InAuO (Cmme)

InAuO was derived from InCuO (Cmme; itself made from Cu2O by substitution) by replacing Cu by Au.

We optimised the atoms and lattice with plane-wave LDA in VASP, keeping the symmetry. For comparison we relaxed it with the machine-learned potential MACE-MPA-0.

Computing times, on virtual CPUs of a shared server
Method | k-points | One run
LDA (VASP) | 7×7×9 | 3.2 min on 1 CPU
r2SCAN+D3(BJ) (VASP) | 7×7×9 | 5.3 min on 6 CPUs
MACE-MPA-0 | n/a | under 1 s on 1 CPU
One run is the wall time to compute the 6-atom cell from scratch, at fixed geometry with those k-points, plus any analysis of its bands, orbitals and charges, which differs between methods.

A machine-learned potential finds that this structure, once disturbed, distorts and gains at least 34 meV per atom. The density of states is a broadened average over interpolated bands, and can be 20% or more from the value at the Fermi level itself.

The crystal is orthorhombic (Cmme). Its primitive cell in JSON:
{"lattice_angstrom": [[3.0503, -4.2239, 0.0], [3.0503, 4.2239, 0.0], [0.0, 0.0, 4.395]], "species": ["O", "O", "Au", "Au", "In", "In"], "fractional": [[0.25, 0.75, 0.2952], [0.75, 0.25, 0.7048], [0.5, 0.0, 0.0], [0.0, 0.5, 0.0], [0.5, 0.5, 0.5], [0.0, 0.0, 0.5]]}

Property | LDA | MACE-MPA-0
Formation energy (eV/atom) | −0.398 | −0.333
Volume per atom (Å³) | 18.88 | 21.57
Density of states within 0.4 eV of E_F (states/eV per atom) | 0.14 | n/a

It has no band gap in LDA.

At 0 K, MACE-MPA-0 finds it unstable, with imaginary vibration at the zone centre (down to 49i cm⁻¹).